Monoclinic Fe3Pt2 from first principles

This crystal was built from Fe3Ni2 (C2/m; itself made from Fe by substitution) by replacing Ni by Pt.

PBE: plane-wave DFT (our DFT code), gave the structure
MACE-MPA-0: machine-learned potential, relaxed for itself
PW91: plane-wave DFT (VASP), at the PBE geometry

Computing times, on virtual CPUs of a shared Intel Xeon (Granite Rapids) server
Method | k-points | One run
PBE (our DFT code) | 16×16×16 | 2.2 min on 16 CPUs
PW91 (VASP) | 16×16×16 | not given
MACE-MPA-0 | n/a | under 1 s on 1 CPU
One run is the wall time to compute the 5-atom cell from scratch, at fixed geometry with those k-points, plus any analysis of its bands, orbitals and charges, which differs between methods.

The density of states is a broadened average over interpolated bands, and can be 20% or more from the value at the Fermi level itself. Bulk Fe3Pt2 (Fe3Pt2) was computed with parallel spins. At its relaxed geometry under PBE, the lower of two antiparallel starts ends within 15 meV per magnetic atom, so the true order is left open.

The crystal is monoclinic (C2/m). Its primitive cell in POSCAR format:
Fe3Pt2
1.0
0 -2.7388 0
-4.4626 1.3694 0.1568
-1.0101 -1.3694 -5.5812
Fe Pt
3 2
Direct
0.093 0.3809 0.1948
0.5 0 0
0.907 0.6191 0.8052
0.2944 0.2087 0.6199
0.7056 0.7913 0.3801

Formation energy (eV/atom): PBE gives −0.102, MACE-MPA-0 gives −0.109
Spin moment per atom (μB): PBE gives 1.83, PW91 gives 1.80
Volume per atom (Å³): PBE gives 13.73, MACE-MPA-0 gives 13.79
Bulk modulus (GPa): MACE-MPA-0 gives 180
Density of states within 0.4 eV of E_F (states/eV per atom): PBE gives 0.90, PW91 gives 0.98

It has no band gap in PBE, and the states at the Fermi level are mainly Fe d and Pt d. The force field EAM has no result, as it relaxes the crystal to another structure.

At 0 K, MACE-MPA-0 finds no imaginary vibration in a supercell of 80 atoms.